Relaxed structures: GeSi5

In GeSi5, every Ge atom was replaced by C or Sn. Each began in the structure of GeSi5, and the atoms and the lattice relaxed within its symmetry.

GeSi5 (P-3m1), relaxed in r2SCAN (VASP):
{"group": "P-3m1", "cell": {"a": 3.872, "c": 18.969}, "sites": [["Ge", "2d", "1/3", "2/3", 0.9768], ["Si", "2c", 0, 0, 0.1902], ["Si", "2c", 0, 0, 0.3145], ["Si", "2d", "1/3", "2/3", 0.3553], ["Si", "2d", "1/3", "2/3", 0.4796], ["Si", "2d", "1/3", "2/3", 0.8504]]}

GeSi5 (P-3m1), relaxed in PBEsol (VASP):
{"group": "P-3m1", "cell": {"a": 3.869, "c": 18.953}, "sites": [["Ge", "2d", "1/3", "2/3", 0.9767], ["Si", "2c", 0, 0, 0.1902], ["Si", "2c", 0, 0, 0.3145], ["Si", "2d", "1/3", "2/3", 0.3554], ["Si", "2d", "1/3", "2/3", 0.4796], ["Si", "2d", "1/3", "2/3", 0.8504]]}

GeSi5 (P-3m1), relaxed in AM05 (Quantum ESPRESSO):
{"group": "P-3m1", "cell": {"a": 3.873, "c": 18.972}, "sites": [["Ge", "2d", "1/3", "2/3", 0.9769], ["Si", "2c", 0, 0, 0.19], ["Si", "2c", 0, 0, 0.3144], ["Si", "2d", "1/3", "2/3", 0.3553], ["Si", "2d", "1/3", "2/3", 0.4796], ["Si", "2d", "1/3", "2/3", 0.8507]]}

GeSi5 (P-3m1), relaxed in SCAN (VASP):
{"group": "P-3m1", "cell": {"a": 3.866, "c": 18.939}, "sites": [["Ge", "2d", "1/3", "2/3", 0.9765], ["Si", "2c", 0, 0, 0.1903], ["Si", "2c", 0, 0, 0.3146], ["Si", "2d", "1/3", "2/3", 0.3553], ["Si", "2d", "1/3", "2/3", 0.4795], ["Si", "2d", "1/3", "2/3", 0.8499]]}

GeSi5 (P-3m1), relaxed in LDA (CP2K):
{"group": "P-3m1", "cell": {"a": 3.833, "c": 18.775}, "sites": [["Ge", "2d", "1/3", "2/3", 0.9772], ["Si", "2c", 0, 0, 0.1898], ["Si", "2c", 0, 0, 0.3142], ["Si", "2d", "1/3", "2/3", 0.3552], ["Si", "2d", "1/3", "2/3", 0.4795], ["Si", "2d", "1/3", "2/3", 0.8509]]}

CSi5 (P-3m1), unstable to distortion according to a learned potential, relaxed in r2SCAN (VASP):
{"group": "P-3m1", "cell": {"a": 3.728, "c": 17.814}, "sites": [["C", "2d", "1/3", "2/3", 0.9868], ["Si", "2c", 0, 0, 0.1658], ["Si", "2c", 0, 0, 0.2973], ["Si", "2d", "1/3", "2/3", 0.3447], ["Si", "2d", "1/3", "2/3", 0.4764], ["Si", "2d", "1/3", "2/3", 0.8821]]}

CSi5 (P-3m1), unstable to distortion according to a learned potential, relaxed in PBEsol (VASP):
{"group": "P-3m1", "cell": {"a": 3.712, "c": 17.843}, "sites": [["C", "2d", "1/3", "2/3", 0.9876], ["Si", "2c", 0, 0, 0.1656], ["Si", "2c", 0, 0, 0.2968], ["Si", "2d", "1/3", "2/3", 0.3448], ["Si", "2d", "1/3", "2/3", 0.4761], ["Si", "2d", "1/3", "2/3", 0.8831]]}

SnSi5 (P-3m1), unstable to distortion according to a learned potential, relaxed in r2SCAN (VASP):
{"group": "P-3m1", "cell": {"a": 3.931, "c": 19.772}, "sites": [["Si", "2c", 0, 0, 0.2049], ["Si", "2c", 0, 0, 0.3242], ["Si", "2d", "1/3", "2/3", 0.3619], ["Si", "2d", "1/3", "2/3", 0.4812], ["Si", "2d", "1/3", "2/3", 0.8324], ["Sn", "2d", "1/3", "2/3", 0.9629]]}

SnSi5 (P-3m1), unstable to distortion according to a learned potential, relaxed in PBEsol (VASP):
{"group": "P-3m1", "cell": {"a": 3.876, "c": 20.083}, "sites": [["Si", "2c", 0, 0, 0.2083], ["Si", "2c", 0, 0, 0.3256], ["Si", "2d", "1/3", "2/3", 0.3637], ["Si", "2d", "1/3", "2/3", 0.481], ["Si", "2d", "1/3", "2/3", 0.8289], ["Sn", "2d", "1/3", "2/3", 0.9584]]}

SnSi5 (P-3m1), unstable to distortion according to a learned potential, relaxed in AM05 (Quantum ESPRESSO):
{"group": "P-3m1", "cell": {"a": 3.911, "c": 19.877}, "sites": [["Si", "2c", 0, 0, 0.206], ["Si", "2c", 0, 0, 0.3248], ["Si", "2d", "1/3", "2/3", 0.3624], ["Si", "2d", "1/3", "2/3", 0.4812], ["Si", "2d", "1/3", "2/3", 0.8311], ["Sn", "2d", "1/3", "2/3", 0.9611]]}

SnSi5 (P-3m1), unstable to distortion according to a learned potential, relaxed in SCAN (VASP):
{"group": "P-3m1", "cell": {"a": 3.912, "c": 19.796}, "sites": [["Si", "2c", 0, 0, 0.2061], ["Si", "2c", 0, 0, 0.3249], ["Si", "2d", "1/3", "2/3", 0.3626], ["Si", "2d", "1/3", "2/3", 0.4812], ["Si", "2d", "1/3", "2/3", 0.831], ["Sn", "2d", "1/3", "2/3", 0.9621]]}

SnSi5 (P-3m1), unstable to distortion according to a learned potential, relaxed in LDA (CP2K):
{"group": "P-3m1", "cell": {"a": 3.893, "c": 19.479}, "sites": [["Si", "2c", 0, 0, 0.2037], ["Si", "2c", 0, 0, 0.3237], ["Si", "2d", "1/3", "2/3", 0.3613], ["Si", "2d", "1/3", "2/3", 0.4812], ["Si", "2d", "1/3", "2/3", 0.8337], ["Sn", "2d", "1/3", "2/3", 0.9644]]}

SnSi5 (P-3m1), held on the lattice of GeSi5, relaxed in r2SCAN (VASP):
{"group": "P-3m1", "cell": {"a": 3.874, "c": 18.953}, "sites": [["Si", "2c", 0, 0, 0.2043], ["Si", "2c", 0, 0, 0.3254], ["Si", "2d", "1/3", "2/3", 0.3611], ["Si", "2d", "1/3", "2/3", 0.4821], ["Si", "2d", "1/3", "2/3", 0.831], ["Sn", "2d", "1/3", "2/3", 0.9626]]}

SnSi5 (P-3m1), held on the lattice of GeSi5, relaxed in PBEsol (VASP):
{"group": "P-3m1", "cell": {"a": 3.871, "c": 18.931}, "sites": [["Si", "2c", 0, 0, 0.2049], ["Si", "2c", 0, 0, 0.3262], ["Si", "2d", "1/3", "2/3", 0.3611], ["Si", "2d", "1/3", "2/3", 0.4823], ["Si", "2d", "1/3", "2/3", 0.8294], ["Sn", "2d", "1/3", "2/3", 0.9613]]}
